Computed properties of Li4H3I (Pm-3m)

This crystal was built from LiH (Fm-3m) by replacing 25% of the H by I in an ordered pattern.

Method
The geometry is from PBEsol (VASP, 520 eV cutoff) under symmetry constraints. Single-point runs followed with the hybrid HSE06 (PySCF). Values from the machine-learned potential PET-OMAD-S and LDA (Quantum ESPRESSO) follow a separate relaxation.

Computing times, on virtual CPUs of a shared Intel Xeon server
Method | k-points | One run
PBEsol (VASP) | 6×6×6 | not given
LDA (Quantum ESPRESSO) | 6×6×6 | 38 s on 1 CPU
HSE06 (PySCF) | 3×3×3 | not given
PET-OMAD-S | n/a | under 1 s on 1 CPU
One run is the wall time to compute the 8-atom cell from scratch, at fixed geometry with those k-points, plus any analysis of its bands, orbitals and charges, which differs between methods.

A machine-learned potential finds that this structure, once disturbed, distorts and gains at least 234 meV per atom. The HSE06 k-mesh misses a band edge, which was reached by a step of 0.40 eV along the PBEsol bands. Spin-orbit coupling is left out of the properties listed below, though the crystal holds I. The formation energy's elemental references include the I2 molecule.

Properties
Property | Method and value
Band gap (eV) | PBEsol gives 3.41, HSE06 gives 4.13, LDA gives 3.43
Formation energy (eV/atom) | PBEsol gives −0.345, PET-OMAD-S gives −0.338, LDA gives −0.445
Volume per atom (Å³) | PBEsol gives 15.51, PET-OMAD-S gives 15.70, LDA gives 14.85
Bulk modulus (GPa) | PBEsol gives 26, PET-OMAD-S gives 31, LDA gives 28
Harmonic-mean electron mass (m_e) | PBEsol gives 0.612, LDA gives 0.618
Long-wavelength refractive index | PBEsol gives 2.05, LDA gives 2.08

In PBEsol the gap is indirect; the valence edge is mainly H s; the conduction edge is mainly Li s.

Stability
At 0 K, PBEsol finds it unstable, with imaginary vibration at the zone centre (down to 308i cm⁻¹).

Structure
The crystal is cubic, Pm-3m (No. 221), with a = 4.987 Å. Its sites are I 1b (1/2, 1/2, 1/2); H 3d (0, 0, 1/2); Li 1a (0, 0, 0), 3c (0, 1/2, 1/2).